Crystal record: Hf3Ru4Al (Pmmm)

The starting structure is a calculated one from the Alexandria database (agm005922664).

The geometry is from r2SCAN (our DFT code, 500 eV cutoff) under symmetry constraints. Values from the hybrid HSE06 (our DFT code), PBEsol (our DFT code) and the machine-learned potential MACE-MPA-0 follow a separate relaxation.

Computing times, on virtual CPUs of a shared Intel Xeon server
Method | k-points | One run
r2SCAN (our DFT code) | 12×9×5 | 3.7 min on 1 CPU
r2SCAN (VASP) | 12×9×5 | not given
PBEsol (our DFT code) | 12×9×5 | 2.1 min on 1 CPU
MS-PBEl (VASP) | 12×9×5 | not given
r2SCAN+rVV10 (our DFT code) | 12×9×5 | 1.9 min on 1 CPU
HSE06 (our DFT code) | 10×7×4 | 69 s on 8 CPUs
MACE-MPA-0 | n/a | under 1 s on 1 CPU
PBEsol+DMFT (w2dynamics) | 12×8×4 | not given
One run is the wall time to compute the 8-atom cell from scratch, at fixed geometry with those k-points, plus any analysis of its bands, orbitals and charges, which differs between methods. DMFT's k-points and times are for primitive cells, which can have fewer atoms, and one run covers its bands and all the iterations of its loop.

HSE06 tends to make a metal's bands too wide and its moments too large, so a GGA is often nearer to measurement. The density of states is a broadened average over interpolated bands, and can be 20% or more from the value at the Fermi level itself.

The crystal is orthorhombic (Pmmm). Its primitive cell in fractional coordinates:
a, b, c = 3.206, 4.461, 8.942 Å; α, β, γ = 90°, 90°, 90°
Al 0 0 0.5
Ru 0.5 0.5 0
Ru 0.5 0.5 0.5
Ru 0.5 0 0.2554
Ru 0.5 0 0.7446
Hf 0 0 0
Hf 0 0.5 0.2615
Hf 0 0.5 0.7385

Property | r2SCAN | HSE06 | PBEsol | MACE-MPA-0
Formation energy (eV/atom) | −0.843 | −0.988 | −0.743 | −0.798
Volume per atom (Å³) | 15.99 | 15.92 | 15.73 | 16.14
Bulk modulus (GPa) | n/a | n/a | 215 | 212
Density of states at E_F (states/eV per atom) | 0.29 | 0.24 | 0.29 | n/a
Shear modulus (GPa) | n/a | n/a | 103 | 106
Debye temperature from elasticity (K) | n/a | n/a | 377 | 383
Highest phonon at Γ (cm⁻¹) | n/a | 300 | 302 | 285

It has no band gap in r2SCAN. It has none in HSE06 either. Dynamical mean-field theory (PBEsol+DMFT in w2dynamics; U = 4.7 eV and J = 0.62 eV on Ru d) describes the paramagnet at 600 K. Such results depend on U and J. The paramagnet is a Fermi liquid. It has a mass enhancement of 1.1 and no large unscreened d moment.

At 0 K, PBEsol finds no imaginary vibration at the zone centre.